Relaxed structures: Ta2Nb5

One point defect at a time was put into Ta2Nb5: Nb vacancy (site 1 of 3); Nb vacancy (site 3 of 3); Ta vacancy. The perfect cell has 35 atoms. Its lattice was held, and the atoms relaxed.

Ta2Nb5 (I4/mmm), relaxed in r2SCAN+SOC:
{"group": "I4/mmm", "cell": {"a": 3.303, "c": 23.143}, "sites": [["Nb", "2a", 0, 0, 0], ["Nb", "4e", 0, 0, 0.1425], ["Nb", "4e", 0, 0, 0.4284], ["Ta", "4e", 0, 0, 0.2862]]}

A neutral Nb vacancy (site 1 of 3) in Ta2Nb5 (I4/mmm), 35-atom cell, relaxed in r2SCAN:
{"group": "I4/m", "cell": {"a": 7.387, "c": 23.135}, "sites": [["Nb", "4e", 0, 0, 0.1441], ["Nb", "4e", 0, 0, 0.4275], ["Nb", "8h", 0.088, 0.7001, 0.5], ["Nb", "16i", 0.095, 0.7076, 0.0698], ["Nb", "16i", 0.1031, 0.6999, 0.3584], ["Ta", "4e", 0, 0, 0.2873], ["Ta", "16i", 0.1006, 0.697, 0.2134]]}

A neutral Nb vacancy (site 1 of 3) in Ta2Nb5 (I4/mmm), 35-atom cell, relaxed in PBEsol:
{"group": "I4/m", "cell": {"a": 7.315, "c": 22.967}, "sites": [["Nb", "4e", 0, 0, 0.1436], ["Nb", "4e", 0, 0, 0.4278], ["Nb", "8h", 0.0904, 0.7001, 0.5], ["Nb", "16i", 0.0951, 0.7066, 0.0698], ["Nb", "16i", 0.1028, 0.6996, 0.3584], ["Ta", "4e", 0, 0, 0.2873], ["Ta", "16i", 0.1007, 0.6976, 0.2133]]}

A neutral Nb vacancy (site 1 of 3) in Ta2Nb5 (I4/mmm), 35-atom cell, relaxed in r2SCAN+SOC:
{"group": "I4/m", "cell": {"a": 7.385, "c": 23.143}, "sites": [["Nb", "4e", 0, 0, 0.1442], ["Nb", "4e", 0, 0, 0.4274], ["Nb", "8h", 0.0879, 0.7003, 0.5], ["Nb", "16i", 0.095, 0.7078, 0.0698], ["Nb", "16i", 0.103, 0.6998, 0.3584], ["Ta", "4e", 0, 0, 0.2872], ["Ta", "16i", 0.1006, 0.697, 0.2134]]}

A neutral Nb vacancy (site 3 of 3) in Ta2Nb5 (I4/mmm), 35-atom cell, relaxed in r2SCAN:
{"group": "I4", "cell": {"a": 7.387, "c": 23.135}, "sites": [["Nb", "2a", 0, 0, 0.0265], ["Nb", "2a", 0, 0, 0.4588], ["Nb", "2a", 0, 0, 0.5987], ["Nb", "2a", 0, 0, 0.743], ["Nb", "8c", 0.0882, 0.7009, 0.6714], ["Nb", "8c", 0.0941, 0.7079, 0.1021], ["Nb", "8c", 0.0947, 0.7101, 0.2406], ["Nb", "8c", 0.1002, 0.6975, 0.958], ["Nb", "8c", 0.1038, 0.6996, 0.5295], ["Ta", "2a", 0, 0, 0.3168], ["Ta", "2a", 0, 0, 0.8847], ["Ta", "8c", 0.1011, 0.6964, 0.3857], ["Ta", "8c", 0.1018, 0.6996, 0.8127]]}

A neutral Nb vacancy (site 3 of 3) in Ta2Nb5 (I4/mmm), 35-atom cell, relaxed in PBEsol:
{"group": "I4", "cell": {"a": 7.315, "c": 22.967}, "sites": [["Nb", "2a", 0, 0, 0.0269], ["Nb", "2a", 0, 0, 0.4588], ["Nb", "2a", 0, 0, 0.5991], ["Nb", "2a", 0, 0, 0.7428], ["Nb", "8c", 0.0906, 0.7006, 0.6714], ["Nb", "8c", 0.0944, 0.7067, 0.1018], ["Nb", "8c", 0.0948, 0.7082, 0.2406], ["Nb", "8c", 0.1002, 0.698, 0.9582], ["Nb", "8c", 0.1036, 0.6996, 0.5295], ["Ta", "2a", 0, 0, 0.3163], ["Ta", "2a", 0, 0, 0.8848], ["Ta", "8c", 0.101, 0.6972, 0.3857], ["Ta", "8c", 0.1017, 0.6994, 0.8128]]}

A neutral Nb vacancy (site 3 of 3) in Ta2Nb5 (I4/mmm), 35-atom cell, relaxed in r2SCAN+SOC:
{"group": "I4", "cell": {"a": 7.385, "c": 23.143}, "sites": [["Nb", "2a", 0, 0, 0.0265], ["Nb", "2a", 0, 0, 0.4587], ["Nb", "2a", 0, 0, 0.5987], ["Nb", "2a", 0, 0, 0.743], ["Nb", "8c", 0.0881, 0.701, 0.6715], ["Nb", "8c", 0.0942, 0.7082, 0.1021], ["Nb", "8c", 0.0948, 0.7103, 0.2405], ["Nb", "8c", 0.1002, 0.6976, 0.958], ["Nb", "8c", 0.1037, 0.6996, 0.5295], ["Ta", "2a", 0, 0, 0.3168], ["Ta", "2a", 0, 0, 0.8847], ["Ta", "8c", 0.1011, 0.6964, 0.3858], ["Ta", "8c", 0.1017, 0.6996, 0.8126]]}

A neutral Ta vacancy in Ta2Nb5 (I4/mmm), 35-atom cell, relaxed in r2SCAN:
{"group": "I4", "cell": {"a": 7.387, "c": 23.135}, "sites": [["Nb", "2a", 0, 0, 0.0273], ["Nb", "2a", 0, 0, 0.1692], ["Nb", "2a", 0, 0, 0.4608], ["Nb", "2a", 0, 0, 0.6007], ["Nb", "2a", 0, 0, 0.7409], ["Nb", "8c", 0.0964, 0.7146, 0.246], ["Nb", "8c", 0.0987, 0.6984, 0.9558], ["Nb", "8c", 0.1004, 0.6968, 0.1007], ["Nb", "8c", 0.1014, 0.6995, 0.673], ["Nb", "8c", 0.1016, 0.6969, 0.528], ["Ta", "2a", 0, 0, 0.8872], ["Ta", "8c", 0.0821, 0.702, 0.8138], ["Ta", "8c", 0.097, 0.7186, 0.3827]]}

A neutral Ta vacancy in Ta2Nb5 (I4/mmm), 35-atom cell, relaxed in PBEsol:
{"group": "I4", "cell": {"a": 7.315, "c": 22.967}, "sites": [["Nb", "2a", 0, 0, 0.0272], ["Nb", "2a", 0, 0, 0.1694], ["Nb", "2a", 0, 0, 0.4606], ["Nb", "2a", 0, 0, 0.601], ["Nb", "2a", 0, 0, 0.7411], ["Nb", "8c", 0.0956, 0.712, 0.2453], ["Nb", "8c", 0.1, 0.6987, 0.9561], ["Nb", "8c", 0.1006, 0.6973, 0.1006], ["Nb", "8c", 0.1013, 0.6973, 0.5281], ["Nb", "8c", 0.1021, 0.6994, 0.6726], ["Ta", "2a", 0, 0, 0.8872], ["Ta", "8c", 0.0847, 0.7016, 0.8138], ["Ta", "8c", 0.0961, 0.7146, 0.3834]]}

A neutral Ta vacancy in Ta2Nb5 (I4/mmm), 35-atom cell, relaxed in r2SCAN+SOC:
{"group": "I4", "cell": {"a": 7.385, "c": 23.143}, "sites": [["Nb", "2a", 0, 0, 0.0273], ["Nb", "2a", 0, 0, 0.1691], ["Nb", "2a", 0, 0, 0.4609], ["Nb", "2a", 0, 0, 0.6007], ["Nb", "2a", 0, 0, 0.7409], ["Nb", "8c", 0.0964, 0.7147, 0.2461], ["Nb", "8c", 0.0986, 0.6983, 0.9557], ["Nb", "8c", 0.1004, 0.6968, 0.1007], ["Nb", "8c", 0.1014, 0.6994, 0.673], ["Nb", "8c", 0.1016, 0.6969, 0.5279], ["Ta", "2a", 0, 0, 0.8873], ["Ta", "8c", 0.0822, 0.7021, 0.8138], ["Ta", "8c", 0.0971, 0.7185, 0.3827]]}
